Crystal record: Mg11La5Co6 (Cmmm)

The starting structure is that of La5Ni6In11 (Cmmm), with Ni replaced by Co, and In replaced by Mg.

Method
VASP relaxed the atoms and the lattice in PBE, with PBE PAW potentials (Mg, Co, La), a 520 eV cutoff, Gaussian smearing of 0.1 eV and 3×3×6 k-points along the computed cell's own vectors. The spins are collinear and spin–orbit coupling is left out, so no moment has an orbital part. An atom's moment is the part within a sphere round it, so the atoms' moments needn't add up to the cell's. In a test, such moments on V to Ni lay typically 0.2 to 0.4 μB from measured ordered moments. In a test, a search of spin orders like the one below ended with antiparallel spins for three in four known antiferromagnets, and with parallel ones for seven in eight ferromagnets.

Computing times, on virtual CPUs of a shared server
Method | k-points | Work | Runs | Total CPU time
PBE (VASP) | 3×3×6 | 1 cell of 22 atoms, relaxed | 4 | 4.6 h
A total includes any relaxation, mostly from another method's geometry, and further runs for band edges, spin states, other properties or references, whose cells and meshes can differ.

The PBE formation energy is against the pure elements, each relaxed by the same method, and has no fitted corrections. In a test on known compounds, such values lay typically 0.05 eV per atom from measured enthalpies, and over 0.18 in one case of ten. It doesn't show whether the crystal is stable against other compounds.

Structure
The crystal is orthorhombic (Cmmm). Its 22-atom cell in JSON:
{"lattice_angstrom": [[7.2007, -7.5258, 0.0], [7.2007, 7.5258, 0.0], [0.0, 0.0, 4.4825]], "species": ["Mg", "Mg", "Mg", "Mg", "Mg", "Mg", "Mg", "Mg", "Mg", "Mg", "Mg", "Co", "Co", "Co", "Co", "Co", "Co", "La", "La", "La", "La", "La"], "fractional": [[0.1689, 0.5394, 0.5], [0.8311, 0.4606, 0.5], [0.4606, 0.8311, 0.5], [0.5394, 0.1689, 0.5], [0.687, 0.313, 0.0], [0.313, 0.687, 0.0], [0.1554, 0.8446, 0.5], [0.8446, 0.1554, 0.5], [0.2756, 0.2756, 0.5], [0.7244, 0.7244, 0.5], [0.0, 0.0, 0.0], [0.2753, 0.4276, 0.0], [0.7247, 0.5724, 0.0], [0.5724, 0.7247, 0.0], [0.4276, 0.2753, 0.0], [0.084, 0.084, 0.5], [0.916, 0.916, 0.5], [0.053, 0.3143, 0.0], [0.947, 0.6857, 0.0], [0.6857, 0.947, 0.0], [0.3143, 0.053, 0.0], [0.5, 0.5, 0.5]]}

Spin moments in μB, in the same order of atoms:
PBE: 0.00 0.00 0.00 0.00 0.00 0.00 0.00 0.00 −0.01 −0.01 −0.01 0.18 0.18 0.18 0.18 0.59 0.59 −0.05 −0.05 −0.05 −0.05 −0.01

Results
Property | Method and value
Net spin moment of the 22-atom cell | PBE gives 1.26 μB
Formation energy | PBE gives −0.066 eV/atom
Volume | PBE gives 22.08 Å³ per atom

In PBE the state given has parallel spins, and no gap or one of under 0.1 eV. Its spins started with sizes of 2.5 μB on Co. The crystal was first relaxed from a start with parallel spins, and one other pattern of signs was then tried at that geometry. The first state is the one given. The other had antiparallel spins that cancel, and lay 2 meV per atom of Co above it. So small a difference leaves the true order open. The relaxation kept the symmetry of the atoms and their starting spins. Any distortions of under 0.02 Å were then averaged out.